Relaxed structures: Ba2PtAuAs2

Films of Ba2PtAuAs2 with (11-20) faces were cut to different thicknesses. Each has the bulk's composition, and bare surfaces. The in-plane lattice was held at the bulk's, and all atoms relaxed.

The (11-20) surface of Ba2PtAuAs2 (P-6m2), 4.5 Å film, relaxed in PBE:
12
Lattice="9.5158 0 0 0 7.7245 0 0 0 15.2299" pbc="T T F"
As 4.758 2.778 6.159
As 0 1.763 6.276
Ba 2.423 6.782 6.53
Ba 7.092 6.782 6.53
Au 0 4.164 6.914
Pt 4.758 4.766 7.54
Pt 4.758 0.904 7.69
Au 0 0.301 8.316
Ba 2.423 2.92 8.7
Ba 7.092 2.92 8.7
As 0 5.625 8.954
As 4.758 6.64 9.071

The (11-20) surface of Ba2PtAuAs2 (P-6m2), 6.7 Å film, relaxed in PBE:
18
Lattice="9.5158 0 0 0 7.7245 0 0 0 17.4598" pbc="T T F"
As 0 1.128 6.291
Ba 2.394 6.523 6.488
Ba 7.122 6.523 6.488
As 4.758 3.895 6.553
Au 0 3.578 6.848
Pt 4.758 1.437 6.91
Au 0 0.258 8.73
Ba 2.434 2.565 8.73
Ba 7.082 2.565 8.73
Pt 4.758 5.065 8.73
As 0 5.369 8.73
As 4.758 7.531 8.73
Pt 4.758 1.437 10.55
Au 0 3.578 10.611
As 4.758 3.895 10.907
Ba 2.394 6.523 10.972
Ba 7.122 6.523 10.972
As 0 1.128 11.169

The (11-20) surface of Ba2PtAuAs2 (P-6m2), 8.9 Å film, relaxed in PBE:
24
Lattice="9.5158 0 0 0 7.7245 0 0 0 19.6897" pbc="T T F"
As 0 1.089 6.306
As 4.758 3.867 6.465
Ba 2.44 6.533 6.52
Ba 7.076 6.533 6.52
Au 0 3.55 6.737
Pt 4.758 1.468 6.988
Pt 4.758 5.045 8.616
As 0 5.275 8.633
Au 0 0.179 8.728
Ba 2.378 2.591 8.716
Ba 7.137 2.591 8.716
As 4.758 7.626 8.849
As 4.758 3.763 10.84
Au 0 4.041 10.961
Ba 2.378 6.453 10.974
Ba 7.137 6.453 10.974
Pt 4.758 1.183 11.074
As 0 1.413 11.057
Pt 4.758 5.33 12.702
Au 0 7.412 12.953
As 4.758 0.004 13.225
Ba 2.44 2.671 13.169
Ba 7.076 2.671 13.169
As 0 4.951 13.383
